Tetragonal Sn5OS4 from first principles

Sn5OS4 was modelled from Pb5OS4 (I4/mmm; itself made from PbS by substitution) by replacing Pb by Sn.

Method
PBEsol: plane-wave DFT (VASP), gave the structure
MACE-MPA-0: machine-learned potential, relaxed for itself

Computing times, on virtual CPUs of a shared server
Method | k-points | One run
PBEsol (VASP) | 6×6×6 | 2.3 min on 2 CPUs
SCAN (VASP) | 6×6×6 | 9.8 min on 1 CPU
MACE-MPA-0 | n/a | under 1 s on 1 CPU
One run is the wall time to compute the 10-atom cell from scratch, at fixed geometry with those k-points, plus any analysis of its bands, orbitals and charges, which differs between methods.

A machine-learned potential finds that this structure, once disturbed, distorts and gains at least 126 meV per atom. The formation energy's elemental references include the S8 molecule.

Structure
The crystal is tetragonal (I4/mmm). Its primitive cell in fractional coordinates:
a, b, c = 3.983, 3.983, 14.226 Å; α, β, γ = 98.05°, 81.95°, 90°
O 0.5 0.5 0
S 0.9007 0.0993 0.1985
S 0.3026 0.6974 0.3949
S 0.6974 0.3026 0.6051
S 0.0993 0.9007 0.8015
Sn 0.5854 0.4146 0.8293
Sn 0 0 0
Sn 0.4146 0.5854 0.1707
Sn 0.8002 0.1998 0.3995
Sn 0.1998 0.8002 0.6005

Stability
At 0 K, MACE-MPA-0 finds it unstable, with imaginary vibration at the zone centre (down to 218i cm⁻¹).

Properties
Formation energy (eV/atom): PBEsol gives −0.493, MACE-MPA-0 gives −0.466
Volume per atom (Å³): PBEsol gives 22.12, MACE-MPA-0 gives 23.81

It has no band gap in PBEsol.